Relaxed structures: HfSi5N8

One point defect at a time was put into HfSi5N8: N vacancy (next to 2 Si); Si vacancy (site 2 of 2); Li interstitial. The perfect cell has 28 atoms. Its lattice was held, and the atoms relaxed.

A neutral N vacancy (next to 2 Si) in HfSi5N8 (I-4), 28-atom cell, spin-polarized, relaxed in r2SCAN (VASP):
27
Lattice="0 0 -6.5842 -6.6614 0 0 0 6.6614 0" pbc="T T T"
Si -0.001 6.641 -6.573
N -4.974 3.054 -6.088
N -1.692 3.542 -6.105
Si -4.088 1.611 -5.751
Si -2.611 4.962 -5.786
N -1.537 6.438 -5.642
N -5.256 0.222 -5.513
Hf -0.005 3.313 -5.026
N -3.08 1.83 -4.281
N -3.584 4.796 -4.307
Si -1.655 0.753 -4.113
Si -5.007 5.873 -4.077
N -0.267 1.734 -3.82
N -6.392 4.891 -3.808
Si -3.302 3.333 -3.321
N -4.893 0.253 -2.702
N -1.763 6.402 -2.725
Si -5.889 1.626 -2.447
Si -0.786 5.022 -2.446
N -4.729 3.024 -2.268
N -1.844 3.601 -2.345
Hf -3.295 0.286 -1.491
N -0.2 1.477 -0.958
N -6.423 5.15 -0.967
Si -1.73 2.513 -0.928
Si -4.932 4.121 -0.861
N -3.603 5.171 -0.584

A neutral N vacancy (next to 2 Si) in HfSi5N8 (I-4), 28-atom cell, spin-polarized, relaxed in PBEsol (VASP):
27
Lattice="0 0 -6.5845 -6.673 0 0 0 6.673 0" pbc="T T T"
Si -0.001 6.654 -6.573
N -4.969 3.067 -6.083
N -1.704 3.542 -6.098
Si -4.083 1.61 -5.76
Si -2.616 4.976 -5.786
N -1.545 6.457 -5.647
N -5.263 0.224 -5.516
Hf -0.004 3.315 -5.04
N -3.089 1.826 -4.275
N -3.586 4.809 -4.303
Si -1.658 0.757 -4.113
Si -5.016 5.879 -4.08
N -0.264 1.742 -3.826
N -6.407 4.89 -3.817
Si -3.305 3.336 -3.322
N -4.91 0.245 -2.695
N -1.764 6.418 -2.715
Si -5.901 1.633 -2.443
Si -0.788 5.026 -2.444
N -4.734 3.026 -2.267
N -1.847 3.604 -2.344
Hf -3.305 0.292 -1.499
N -6.437 5.152 -0.961
N -0.199 1.49 -0.947
Si -1.745 2.509 -0.927
Si -4.938 4.132 -0.863
N -3.604 5.19 -0.594

A neutral Si vacancy (site 2 of 2) in HfSi5N8 (I-4), 28-atom cell, spin-polarized, relaxed in r2SCAN (VASP) (doubtful: the cell, or its vacuum, may be too small for this result):
27
Lattice="0 0 -6.5842 -6.6614 0 0 0 6.6614 0" pbc="T T T"
N -5.223 2.843 -6.084
N -1.469 3.827 -6.084
Si -3.864 1.858 -5.72
Si -2.828 4.812 -5.72
N -4.14 0.158 -5.457
N -2.552 6.512 -5.457
Hf -0.015 3.335 -4.783
N -2.935 2.069 -4.259
N -3.757 4.601 -4.259
Si -1.789 0.767 -4.044
Si -4.902 5.903 -4.044
N -0.224 1.487 -3.937
N -6.468 5.183 -3.937
Si -3.346 3.335 -3.205
N -4.84 0.203 -2.616
N -1.851 6.468 -2.616
Si -5.905 1.545 -2.493
Si -0.787 5.125 -2.493
N -4.874 2.982 -2.413
N -1.818 3.689 -2.413
Hf -3.346 0.004 -1.268
N -0.236 1.733 -1.086
N -6.455 4.937 -1.086
Si -1.591 2.801 -0.91
Si -5.101 3.869 -0.91
N -2.98 1.898 -0.589
N -3.711 4.772 -0.589

A neutral Si vacancy (site 2 of 2) in HfSi5N8 (I-4), 28-atom cell, spin-polarized, relaxed in PBEsol (VASP) (doubtful: the cell, or its vacuum, may be too small for this result):
27
Lattice="0 0 -6.5845 -6.673 0 0 0 6.673 0" pbc="T T T"
N -5.233 2.855 -6.07
N -1.47 3.827 -6.07
Si -3.857 1.874 -5.73
Si -2.846 4.808 -5.73
N -4.123 0.159 -5.465
N -2.581 6.523 -5.465
Hf -0.015 3.341 -4.756
N -2.924 2.077 -4.266
N -3.779 4.605 -4.266
Si -1.785 0.757 -4.049
Si -4.918 5.924 -4.049
N -0.212 1.475 -3.945
N -6.491 5.207 -3.945
Si -3.352 3.341 -3.197
N -4.842 0.204 -2.61
N -1.861 6.478 -2.61
Si -5.926 1.542 -2.477
Si -0.777 5.14 -2.477
N -4.896 2.99 -2.432
N -1.807 3.692 -2.432
Hf -3.352 0.004 -1.265
N -0.203 1.754 -1.054
N -6.5 4.927 -1.054
Si -1.558 2.808 -0.921
Si -5.145 3.874 -0.921
N -2.98 1.913 -0.611
N -3.723 4.769 -0.611

A neutral Li interstitial in HfSi5N8 (I-4), 28-atom cell, relaxed in r2SCAN (VASP):
29
Lattice="0 0 -6.5842 -6.6614 0 0 0 6.6614 0" pbc="T T T"
N -1.387 3.592 -6.059
N -5.188 3.055 -6.045
Si -4.126 1.781 -5.756
Si -2.507 4.869 -5.759
N -5.043 0.241 -5.71
Li -1.73 1.728 -5.735
N -1.544 6.417 -5.63
Hf -6.585 3.366 -4.621
N -3.045 1.851 -4.318
N -3.552 4.778 -4.326
Si -4.913 5.963 -4.152
Si -1.688 0.597 -3.979
N -0.272 1.519 -3.852
N -6.394 5.199 -3.838
Si -3.324 3.331 -3.331
N -4.766 0.309 -2.767
N -1.87 6.335 -2.605
Si -5.877 1.569 -2.474
N -1.707 3.588 -2.474
N -4.899 3.098 -2.414
Si -0.716 5.099 -2.44
Hf -3.396 0.002 -1.344
N -0.242 1.452 -1.026
Si -1.588 2.703 -0.989
N -6.365 5.22 -1.008
Si -5.007 4.036 -0.854
N -3.528 4.828 -0.559
N -3.016 1.823 -0.536
Si -6.622 6.658 -0.007

A neutral Li interstitial in HfSi5N8 (I-4), 28-atom cell, relaxed in PBEsol (VASP):
29
Lattice="0 0 -6.5845 -6.673 0 0 0 6.673 0" pbc="T T T"
Si -6.637 6.672 -6.583
N -5.204 3.064 -6.031
N -1.377 3.599 -6.049
Si -4.129 1.784 -5.753
Si -2.513 4.876 -5.759
N -5.033 0.233 -5.726
Li -1.744 1.745 -5.729
N -1.565 6.434 -5.643
Hf -6.598 3.372 -4.612
N -3.052 1.849 -4.311
N -3.556 4.788 -4.323
Si -4.913 5.976 -4.157
Si -1.702 0.587 -3.979
N -0.268 1.509 -3.869
N -6.416 5.225 -3.856
Si -3.328 3.335 -3.323
N -4.765 0.304 -2.756
N -1.882 6.35 -2.583
Si -5.89 1.566 -2.475
N -1.689 3.591 -2.495
N -4.925 3.107 -2.428
Si -0.713 5.113 -2.439
Hf -3.408 0.001 -1.32
N -0.241 1.458 -1.022
Si -1.581 2.713 -0.995
N -6.376 5.227 -1.003
Si -5.022 4.036 -0.859
N -3.522 4.812 -0.577
N -3.024 1.843 -0.545
